ZrMo2Nb2N5 (Imm2)

ZrMo2Nb2N5 was derived from ZrTi2Nb2N5 (Imm2; itself made from TiN by substitution) by replacing Ti by Mo.

How was it computed?
PBE: plane-wave DFT, gave the structure
PET-OMat-S: machine-learned potential, relaxed for itself

Computing times, on virtual CPUs of a shared Intel Xeon (Granite Rapids) server
Method | k-points | One run
PBE | 10×10×10 | 3.4 min on 2 CPUs
r2SCAN | 10×10×10 | 5.8 min on 1 CPU
PET-OMat-S | n/a | under 1 s on 1 CPU
One run is the wall time to compute the 10-atom cell from scratch, at fixed geometry with those k-points, plus any analysis of its bands, orbitals and charges, which differs between methods.

A machine-learned potential finds that this structure, once disturbed, distorts and gains at least 50 meV per atom. The density of states is a broadened average over interpolated bands, and can be 20% or more from the value at the Fermi level itself.

Where are the atoms?
data_ZrMo2Nb2N5
_symmetry_space_group_name_H-M 'Imm2'
_symmetry_Int_Tables_number 44
_cell_length_a 3.059
_cell_length_b 4.367
_cell_length_c 16.283
_cell_angle_alpha 90
_cell_angle_beta 90
_cell_angle_gamma 90
loop_
_atom_site_label
_atom_site_fract_x
_atom_site_fract_y
_atom_site_fract_z
N1 0 0.5 0.1957
N2 0.5 0 0.3087
N3 0 0.5 0.3898
N4 0 0.5 0.0018
N5 0.5 0 0.1036
Mo1 0 0 0.2145
Mo2 0 0 0.7858
Zr1 0 0 0.5986
Nb1 0 0 0.9929
Nb2 0 0 0.4085

What does the calculation predict?
Formation energy (eV/atom): PBE gives −0.769, PET-OMat-S gives −0.820
Volume per atom (Å³): PBE gives 10.87, PET-OMat-S gives 10.99
Density of states at E_F (states/eV per atom): PBE gives 0.42

It has no band gap in PBE, and the states at the Fermi level are mainly Mo d and Nb d.

What is known of its stability?
At 0 K, PET-OMat-S finds it unstable, with imaginary vibration at the zone centre (down to 212i cm⁻¹).